Relaxed structures: TaMo3Se6Te2

One point defect at a time was put into TaMo3Se6Te2: Se vacancy (site 3 of 6); Te-on-Mo antisite (site 1 of 3); Te vacancy (next to 1 Mo and 2 Ta). The perfect cell has 24 atoms. Its lattice was held, and the atoms relaxed.

TaMo3Se6Te2 (Cm), relaxed in r2SCAN+rVV10:
{"group": "Cm", "cell": {"a": 27.256, "b": 3.402, "c": 5.893, "beta": 102.04}, "sites": [["Mo", "2a", 0.1229, 0, 0.7923], ["Mo", "2a", 0.3738, 0, 0.7138], ["Mo", "2a", 0.3742, 0.5, 0.2034], ["Se", "2a", 0.0608, 0.5, 0.8905], ["Se", "2a", 0.0617, 0, 0.399], ["Se", "2a", 0.1844, 0.5, 0.0122], ["Se", "2a", 0.3124, 0, 0.9845], ["Se", "2a", 0.3144, 0.5, 0.4825], ["Se", "2a", 0.4354, 0, 0.101], ["Ta", "2a", 0.122, 0.5, 0.2837], ["Te", "2a", 0.1942, 0, 0.5286], ["Te", "2a", 0.4433, 0.5, 0.6085]]}

A neutral Se vacancy (site 3 of 6) in TaMo3Se6Te2 (Cm), 24-atom cell, relaxed in r2SCAN+rVV10:
23
Lattice="0 6.8043 0 1.2021 3.4022 -5.7688 -13.6278 -1.7011 0.0632" pbc="T T T"
Se -7.326 3.404 -5.644
Se -7.324 6.802 -5.647
Se -0.454 5.103 -5.106
Se -0.659 8.506 -5.1
Mo -2.406 3.552 -4.641
Mo -2.406 6.655 -4.642
Mo -9.327 3.402 -4.074
Mo -9.322 6.804 -4.075
Te -11.343 1.696 -3.457
Te -11.342 5.108 -3.455
Te -4.639 3.406 -3.021
Te -4.639 6.801 -3.021
Se -7.985 1.702 -2.747
Se -7.981 5.102 -2.747
Se -1.254 3.37 -2.332
Se -1.254 6.837 -2.332
Ta -2.99 5.103 -1.615
Ta -3.041 1.702 -1.421
Mo -9.951 1.701 -1.13
Mo -9.947 5.103 -1.129
Se -11.739 -0.001 -0.531
Se -11.74 3.403 -0.53
Se -4.996 5.104 -0.016

A neutral Se vacancy (site 3 of 6) in TaMo3Se6Te2 (Cm), 24-atom cell, relaxed in rVV10:
23
Lattice="-0.0001 6.9028 -0.0001 1.2192 3.4514 -5.8561 -13.6973 -1.7254 0.0901" pbc="T T T"
Se -7.328 3.454 -5.71
Se -7.326 6.902 -5.712
Se -0.426 5.176 -5.174
Se -0.632 8.628 -5.173
Mo -2.41 3.593 -4.707
Mo -2.41 6.76 -4.708
Mo -9.365 3.452 -4.117
Mo -9.36 6.903 -4.118
Te -11.415 1.721 -3.489
Te -11.414 5.182 -3.488
Te -4.681 3.452 -3.063
Te -4.682 6.901 -3.063
Se -7.999 1.728 -2.767
Se -7.994 5.177 -2.768
Se -1.242 3.416 -2.358
Se -1.243 6.937 -2.358
Ta -3.003 5.176 -1.633
Ta -3.06 1.725 -1.434
Mo -9.999 1.727 -1.126
Mo -9.995 5.178 -1.126
Se -11.819 0 -0.52
Se -11.821 3.454 -0.519
Se -5.049 5.177 -0.017

A neutral Te-on-Mo antisite (site 1 of 3) in TaMo3Se6Te2 (Cm), 24-atom cell, relaxed in r2SCAN+rVV10:
24
Lattice="0 6.8043 0 1.2021 3.4022 -5.7688 -13.6278 -1.7011 0.0632" pbc="T T T"
Se -7.33 3.405 -5.605
Se -7.335 6.801 -5.609
Se -0.405 5.295 -5.142
Se -0.406 8.313 -5.141
Te -2.183 3.403 -5.031
Mo -2.425 6.804 -4.64
Mo -9.329 3.402 -4.037
Mo -9.341 6.805 -4.047
Te -11.354 1.703 -3.425
Te -11.341 5.102 -3.41
Te -4.607 6.804 -3.057
Te -4.928 3.402 -2.777
Se -8 1.689 -2.715
Se -7.999 5.116 -2.713
Se -1.241 6.804 -2.331
Se -1.209 3.402 -2.191
Ta -2.986 1.746 -1.565
Ta -2.987 5.058 -1.564
Mo -9.96 1.7 -1.095
Mo -9.953 5.105 -1.086
Se -11.747 -0.001 -0.492
Se -11.75 3.403 -0.502
Se -5.146 1.861 -0.149
Se -5.145 4.945 -0.145

A neutral Te-on-Mo antisite (site 1 of 3) in TaMo3Se6Te2 (Cm), 24-atom cell, relaxed in rVV10:
24
Lattice="-0.0001 6.9028 -0.0001 1.2192 3.4514 -5.8561 -13.6973 -1.7254 0.0901" pbc="T T T"
Se -7.333 3.456 -5.665
Se -7.34 6.899 -5.667
Se -0.365 5.379 -5.22
Se -0.367 8.427 -5.219
Te -2.195 3.453 -5.1
Mo -2.431 6.902 -4.708
Mo -9.367 3.451 -4.073
Mo -9.381 6.904 -4.083
Te -11.429 1.728 -3.452
Te -11.41 5.176 -3.433
Te -4.644 6.902 -3.095
Te -4.952 3.451 -2.855
Se -8.016 1.713 -2.73
Se -8.014 5.191 -2.728
Se -1.225 6.902 -2.359
Se -1.185 3.451 -2.212
Ta -2.998 1.775 -1.582
Ta -2.999 5.127 -1.581
Mo -10.009 1.724 -1.086
Mo -9.999 5.179 -1.075
Se -11.826 -0.002 -0.475
Se -11.831 3.454 -0.485
Se -5.211 1.897 -0.157
Se -5.21 5.008 -0.152

A neutral Te vacancy (next to 1 Mo and 2 Ta) in TaMo3Se6Te2 (Cm), 24-atom cell, relaxed in r2SCAN+rVV10:
23
Lattice="0 6.8043 0 1.2021 3.4022 -5.7688 -13.6278 -1.7011 0.0632" pbc="T T T"
Se -7.29 3.402 -5.641
Se -7.292 6.803 -5.647
Se -0.688 5.05 -5.148
Se -0.689 8.56 -5.148
Mo -2.44 6.805 -4.576
Mo -2.515 3.403 -4.355
Mo -9.293 3.403 -4.076
Mo -9.286 6.802 -4.072
Te -11.307 1.699 -3.464
Te -11.317 5.105 -3.461
Te -4.67 6.805 -3.027
Se -7.946 1.706 -2.748
Se -7.946 5.097 -2.747
Se -1.307 6.805 -2.266
Se -1.074 3.403 -2.233
Ta -3.033 1.86 -1.711
Ta -3.034 4.946 -1.711
Mo -9.913 1.699 -1.132
Mo -9.913 5.103 -1.132
Se -11.705 -0.001 -0.533
Se -11.702 3.402 -0.529
Se -5.033 1.674 -0.04
Se -5.033 5.131 -0.04

A neutral Te vacancy (next to 1 Mo and 2 Ta) in TaMo3Se6Te2 (Cm), 24-atom cell, relaxed in rVV10:
23
Lattice="-0.0001 6.9028 -0.0001 1.2192 3.4514 -5.8561 -13.6973 -1.7254 0.0901" pbc="T T T"
Se -7.293 3.45 -5.704
Se -7.297 6.901 -5.712
Se -0.664 5.126 -5.223
Se -0.665 8.681 -5.223
Mo -2.444 6.904 -4.638
Mo -2.519 3.452 -4.414
Mo -9.332 3.453 -4.118
Mo -9.325 6.9 -4.113
Te -11.379 1.724 -3.498
Te -11.393 5.179 -3.494
Te -4.713 6.904 -3.065
Se -7.96 1.732 -2.769
Se -7.959 5.17 -2.766
Se -1.046 3.453 -2.256
Se -1.294 6.904 -2.294
Ta -3.049 1.893 -1.734
Ta -3.05 5.011 -1.734
Mo -9.962 1.723 -1.129
Mo -9.963 5.177 -1.129
Se -11.786 -0.001 -0.521
Se -11.783 3.45 -0.517
Se -5.082 1.698 -0.038
Se -5.082 5.207 -0.038
